Relaxed structures: AgZn5

A uniaxial stress strained AgZn5 along [010]. Positive strain is tensile. The atoms and the rest of the lattice relaxed, so that the only stress is the imposed one.

AgZn5 (Cmmm), relaxed in r2SCAN+rVV10:
{"group": "Cmmm", "cell": {"a": 3.847, "b": 11.752, "c": 3.815}, "sites": [["Ag", "2a", 0, 0, 0], ["Zn", "2c", 0, 0.5, 0.5], ["Zn", "4i", 0, 0.3303, 0], ["Zn", "4j", 0, 0.1716, 0.5]]}

AgZn5 (Cmmm), -0.75% uniaxial strain along [010], relaxed in r2SCAN:
{"group": "Cmmm", "cell": {"a": 3.88, "b": 11.73, "c": 3.842}, "sites": [["Ag", "2a", 0, 0, 0], ["Zn", "2c", 0, 0.5, 0.5], ["Zn", "4i", 0, 0.3302, 0], ["Zn", "4j", 0, 0.1716, 0.5]]}

AgZn5 (Cmmm), -0.75% uniaxial strain along [010], relaxed in PBEsol:
{"group": "Cmmm", "cell": {"a": 3.856, "b": 11.681, "c": 3.822}, "sites": [["Ag", "2a", 0, 0, 0], ["Zn", "2c", 0, 0.5, 0.5], ["Zn", "4i", 0, 0.3308, 0], ["Zn", "4j", 0, 0.1713, 0.5]]}

AgZn5 (Cmmm), -0.75% uniaxial strain along [010], relaxed in r2SCAN+rVV10:
{"group": "Cmmm", "cell": {"a": 3.858, "b": 11.664, "c": 3.821}, "sites": [["Ag", "2a", 0, 0, 0], ["Zn", "2c", 0, 0.5, 0.5], ["Zn", "4i", 0, 0.3303, 0], ["Zn", "4j", 0, 0.1715, 0.5]]}

AgZn5 (Cmmm), -0.75% uniaxial strain along [010], relaxed in HSE06 (doubtful: the k-mesh, or the interpolation on it, may be too coarse):
{"group": "Cmmm", "cell": {"a": 3.912, "b": 11.798, "c": 3.98}, "sites": [["Ag", "2a", 0, 0, 0], ["Zn", "2c", 0, 0.5, 0.5], ["Zn", "4i", 0, 0.33, 0], ["Zn", "4j", 0, 0.1709, 0.5]]}

AgZn5 (Cmmm), -1.5% uniaxial strain along [010], relaxed in r2SCAN:
{"group": "Cmmm", "cell": {"a": 3.892, "b": 11.641, "c": 3.853}, "sites": [["Ag", "2a", 0, 0, 0], ["Zn", "2c", 0, 0.5, 0.5], ["Zn", "4i", 0, 0.3302, 0], ["Zn", "4j", 0, 0.1715, 0.5]]}

AgZn5 (Cmmm), -1.5% uniaxial strain along [010], relaxed in PBEsol:
{"group": "Cmmm", "cell": {"a": 3.871, "b": 11.593, "c": 3.83}, "sites": [["Ag", "2a", 0, 0, 0], ["Zn", "2c", 0, 0.5, 0.5], ["Zn", "4i", 0, 0.3307, 0], ["Zn", "4j", 0, 0.1713, 0.5]]}

AgZn5 (Cmmm), -1.5% uniaxial strain along [010], relaxed in r2SCAN+rVV10:
{"group": "Cmmm", "cell": {"a": 3.87, "b": 11.576, "c": 3.831}, "sites": [["Ag", "2a", 0, 0, 0], ["Zn", "2c", 0, 0.5, 0.5], ["Zn", "4i", 0, 0.3302, 0], ["Zn", "4j", 0, 0.1714, 0.5]]}

AgZn5 (Cmmm), -1.5% uniaxial strain along [010], relaxed in HSE06 (doubtful: the k-mesh, or the interpolation on it, may be too coarse):
{"group": "Cmmm", "cell": {"a": 3.914, "b": 11.709, "c": 3.994}, "sites": [["Ag", "2a", 0, 0, 0], ["Zn", "2c", 0, 0.5, 0.5], ["Zn", "4i", 0, 0.3299, 0], ["Zn", "4j", 0, 0.1708, 0.5]]}

AgZn5 (Cmmm), -2.25% uniaxial strain along [010], relaxed in r2SCAN:
{"group": "Cmmm", "cell": {"a": 3.909, "b": 11.553, "c": 3.869}, "sites": [["Ag", "2a", 0, 0, 0], ["Zn", "2c", 0, 0.5, 0.5], ["Zn", "4i", 0, 0.3301, 0], ["Zn", "4j", 0, 0.1714, 0.5]]}

AgZn5 (Cmmm), -2.25% uniaxial strain along [010], relaxed in PBEsol:
{"group": "Cmmm", "cell": {"a": 3.889, "b": 11.505, "c": 3.844}, "sites": [["Ag", "2a", 0, 0, 0], ["Zn", "2c", 0, 0.5, 0.5], ["Zn", "4i", 0, 0.3306, 0], ["Zn", "4j", 0, 0.1712, 0.5]]}

AgZn5 (Cmmm), -2.25% uniaxial strain along [010], relaxed in r2SCAN+rVV10:
{"group": "Cmmm", "cell": {"a": 3.884, "b": 11.488, "c": 3.846}, "sites": [["Ag", "2a", 0, 0, 0], ["Zn", "2c", 0, 0.5, 0.5], ["Zn", "4i", 0, 0.3301, 0], ["Zn", "4j", 0, 0.1713, 0.5]]}

AgZn5 (Cmmm), -2.25% uniaxial strain along [010], relaxed in HSE06 (doubtful: the k-mesh, or the interpolation on it, may be too coarse):
{"group": "Cmmm", "cell": {"a": 3.925, "b": 11.619, "c": 4.001}, "sites": [["Ag", "2a", 0, 0, 0], ["Zn", "2c", 0, 0.5, 0.5], ["Zn", "4i", 0, 0.33, 0], ["Zn", "4j", 0, 0.1707, 0.5]]}

AgZn5 (Cmmm), -2.25% uniaxial strain along [010], other dimensions held, relaxed in r2SCAN:
{"group": "Cmmm", "cell": {"a": 3.868, "b": 11.553, "c": 3.837}, "sites": [["Ag", "2a", 0, 0, 0], ["Zn", "2c", 0, 0.5, 0.5], ["Zn", "4i", 0, 0.3301, 0], ["Zn", "4j", 0, 0.1714, 0.5]]}

AgZn5 (Cmmm), -2.25% uniaxial strain along [010], other dimensions held, relaxed in PBEsol:
{"group": "Cmmm", "cell": {"a": 3.84, "b": 11.505, "c": 3.821}, "sites": [["Ag", "2a", 0, 0, 0], ["Zn", "2c", 0, 0.5, 0.5], ["Zn", "4i", 0, 0.3306, 0], ["Zn", "4j", 0, 0.1712, 0.5]]}

AgZn5 (Cmmm), -2.25% uniaxial strain along [010], other dimensions held, relaxed in r2SCAN+rVV10:
{"group": "Cmmm", "cell": {"a": 3.848, "b": 11.488, "c": 3.815}, "sites": [["Ag", "2a", 0, 0, 0], ["Zn", "2c", 0, 0.5, 0.5], ["Zn", "4i", 0, 0.3301, 0], ["Zn", "4j", 0, 0.1714, 0.5]]}

AgZn5 (Cmmm), -2.25% uniaxial strain along [010], other dimensions held, relaxed in HSE06 (doubtful: the k-mesh, or the interpolation on it, may be too coarse):
{"group": "Cmmm", "cell": {"a": 3.925, "b": 11.619, "c": 3.946}, "sites": [["Ag", "2a", 0, 0, 0], ["Zn", "2c", 0, 0.5, 0.5], ["Zn", "4i", 0, 0.3301, 0], ["Zn", "4j", 0, 0.1709, 0.5]]}
